Orthorhombic Zr2AgIn from first principles

The starting structure is a calculated one from the Alexandria database (agm004414277).

How was it computed?
The geometry is from PBEsol (our DFT code, 420 eV cutoff) under symmetry constraints. Values from the machine-learned potential PET-MAD-S 1.6 follow a separate relaxation.

Computing times, on virtual CPUs of a shared AMD EPYC server
Method | k-points | One run
PBEsol (our DFT code) | 11×7×7 | 32 s on 1 CPU
r2SCAN (our DFT code) | 11×7×7 | 51 s on 1 CPU
TM (VASP) | 11×7×7 | not given
HSE06 (our DFT code) | 9×6×6 | 1.9 min on 2 CPUs
PET-MAD-S 1.6 | n/a | under 1 s on 1 CPU
One run is the wall time to compute the 4-atom cell from scratch, at fixed geometry with those k-points, plus any analysis of its bands, orbitals and charges, which differs between methods.

The plasma energy is the unscreened one, from the bands' slopes on the Fermi surface, which was sampled on a fine grid of its own, and not on the k-mesh. It is not the plasmon's energy, which is shifted by transitions between bands. Among metals that have been measured, Drude fits to optical data mostly come within 10% of such values for simple and noble metals. They are up to about 40% lower for transition metals and their compounds, and lower still for strongly correlated ones. The mean over directions is a root mean square. The resistivity is only the part that phonons cause in a perfect, ordered crystal, by the Boltzmann equation with harmonic phonons and no thermal expansion. In tests, half of 74 compounds measured 1.1 to 2 times r2SCAN's value, or 1.2 to 2.1 times PBEsol's, in part from their defects. A quarter measured more, carbides often several times as much, and a few about a third less than was computed. The mean over directions is the inverse of the mean conductivity, and is near a polycrystal's value.

What does the calculation predict?
Property | PBEsol | PET-MAD-S 1.6
Formation energy (eV/atom) | −0.199 | −0.169
Volume per atom (Å³) | 20.27 | 20.84
Resistivity from phonons at 300 K (mean over directions), in μΩ cm | 45.5 | n/a
Drude plasma energy (mean over directions), in eV | 3.70 | n/a

It has no band gap in PBEsol, and the states at the Fermi level are mainly Zr d. It has none in HSE06 either.

What is known of its stability?
At 0 K, PBEsol finds no imaginary vibration in a supercell of 64 atoms, though PET-MAD-S 1.6 finds almost no stiffness against one strain.

Where are the atoms?
data_Zr2AgIn
_symmetry_space_group_name_H-M 'Pmm2'
_symmetry_Int_Tables_number 25
_cell_length_a 3.088
_cell_length_b 5.013
_cell_length_c 5.238
_cell_angle_alpha 90
_cell_angle_beta 90
_cell_angle_gamma 90
loop_
_atom_site_label
_atom_site_fract_x
_atom_site_fract_y
_atom_site_fract_z
Zr1 0 0 0.0008
Zr2 0 0.5 0.3689
Ag1 0.5 0 0.5143
In1 0.5 0.5 0.8658